Ca2LaAu2 (P4/mbm)

The starting structure is a calculated one from the Alexandria database (agm002965456).

The geometry is from r2SCAN (our DFT code, 500 eV cutoff) under symmetry constraints. Single-point runs followed with the hybrid HSE06 (our DFT code). Values from PBEsol (our DFT code) and the machine-learned potential PET-OMat-S follow a separate relaxation.

Computing times, on virtual CPUs of a shared AMD EPYC server
Method | k-points | One run
r2SCAN (our DFT code) | 4×4×8 | 66 s on 1 CPU
r2SCAN (VASP) | 4×4×8 | not given
PBEsol (our DFT code) | 4×4×8 | 40 s on 1 CPU
r2SCAN+SOC (our DFT code) | 4×4×8 | 72 s on 2 CPUs
TM (VASP) | 4×4×8 | not given
HSE06 (our DFT code) | 4×4×8 | 52 s on 8 CPUs
HISS (our DFT code) | 4×4×8 | 51 s on 8 CPUs
PET-OMat-S | n/a | under 1 s on 1 CPU
One run is the wall time to compute the 10-atom cell from scratch, at fixed geometry with those k-points, plus any analysis of its bands, orbitals and charges, which differs between methods.

HSE06 tends to make a metal's bands too wide and its moments too large, so a GGA is often nearer to measurement. The density of states is a broadened average over interpolated bands, and can be 20% or more from the value at the Fermi level itself.

The crystal is tetragonal (P4/mbm). Its primitive cell in extended XYZ format, in Å:
10
Lattice="7.9434 0 0 0 7.9434 0 0 0 4.4232" pbc="T T T"
Ca 1.275 5.247 0
Ca 6.668 2.697 0
Ca 2.697 1.275 0
Ca 5.247 6.668 0
La 0 0 2.212
La 3.972 3.972 2.212
Au 2.925 6.897 2.212
Au 5.018 1.047 2.212
Au 1.047 2.925 2.212
Au 6.897 5.018 2.212

At 0 K, PBEsol finds no imaginary vibration at the zone centre.

Property | Method and value
Formation energy (eV/atom) | r2SCAN gives −0.703, PBEsol gives −0.627, PET-OMat-S gives −0.668
Volume per atom (Å³) | r2SCAN gives 27.91, PBEsol gives 26.87, PET-OMat-S gives 28.45
Bulk modulus (GPa) | PBEsol gives 51, PET-OMat-S gives 43
Density of states at E_F (states/eV per atom) | r2SCAN gives 0.64, HSE06 gives 0.49, PBEsol gives 0.71
Shear modulus (GPa) | PBEsol gives 20, PET-OMat-S gives 15
Debye temperature from elasticity (K) | PBEsol gives 182, PET-OMat-S gives 159

It has no band gap in r2SCAN. It has none in HSE06 or HISS either. With 6×6×10 k-points in place of 4×4×8, r2SCAN gives a density of states at E_F of 0.70 states/eV per atom.